Tetragonal AgVGe from first principles

This crystal was derived from MgVGe (P4/nmm) by replacing Mg by Ag.

How was it computed?
We optimised the atoms and lattice with plane-wave r2SCAN in our DFT code, keeping the symmetry. For comparison we relaxed it with the hybrid HSE06 (our DFT code).

Computing times, on virtual CPUs of a shared AMD EPYC server
Method | k-points | One run
r2SCAN (our DFT code) | 11×11×6 | 55 s on 1 CPU
r2SCAN+D3(BJ)-ATM (our DFT code) | 11×11×6 | 35 s on 1 CPU
HSE06 (our DFT code) | 9×9×5 | 53 s on 6 CPUs
One run is the wall time to compute the 6-atom cell from scratch, at fixed geometry with those k-points, plus any analysis of its bands, orbitals and charges, which differs between methods.

The plasma energy is the unscreened one, from the bands' slopes on the Fermi surface, which was sampled on a fine grid of its own, and not on the k-mesh. It is not the plasmon's energy, which is shifted by transitions between bands. Among metals that have been measured, Drude fits to optical data mostly come within 10% of such values for simple and noble metals. They are up to about 40% lower for transition metals and their compounds, and lower still for strongly correlated ones. The mean over directions is a root mean square, and can be far from the value in any one direction: here the values in the basal plane and along c differ by a factor of up to 1.7. The product ρλ of resistivity and mean free path follows from the Fermi surface alone, which was sampled on a fine grid of its own, and not on the k-mesh. It assumes one mean free path λ for all electrons, and gives neither ρ nor λ by itself. The smaller it is, the less resistivity a thin film's or wire's surfaces add. As a guide to real films it is rough: among metals that have been measured, fits to resistivity against thickness match it for some, and are larger for most, at times tenfold. The mean over directions is a harmonic one, and can be far from the value in any one direction: here the values in the basal plane and along c differ by a factor of up to 2.2. HSE06 tends to make a metal's bands too wide and its moments too large, so a GGA is often nearer to measurement.

Where are the atoms?
The crystal is tetragonal (P4/nmm). Its primitive cell in POSCAR format:
AgVGe
1.0
3.8877 0 0
0 3.8877 0
0 0 6.4996
Ag V Ge
2 2 2
Direct
0.5 0 0.3338
0 0.5 0.6662
0 0 0
0.5 0.5 0
0.5 0 0.7464
0 0.5 0.2536

What does the calculation predict?
Property | Method and value
Formation energy (eV/atom) | r2SCAN gives 0.099, HSE06 gives 0.083
Volume per atom (Å³) | r2SCAN gives 16.37, HSE06 gives 16.45
Drude plasma energy (mean over directions), in eV | r2SCAN gives 3.79
Resistivity times mean free path, ρλ (mean over directions), in 10⁻¹⁶ Ω m² | r2SCAN gives 12.8

It has no band gap in r2SCAN, and the states at the Fermi level are mainly V d. It has none in HSE06 either. Local-orbital BLYP in the program SIESTA disagrees on the volume per atom, giving 18.11 Å³. The machine-learned potential SevenNet-l3i5 disagrees on the formation energy, giving −0.082 eV/atom.

What is known of its stability?
At 0 K, PBEsol in our DFT code finds an imaginary vibration in a supercell of 192 atoms, which may only come from too few k-points. In r2SCAN it is unstable against its elements.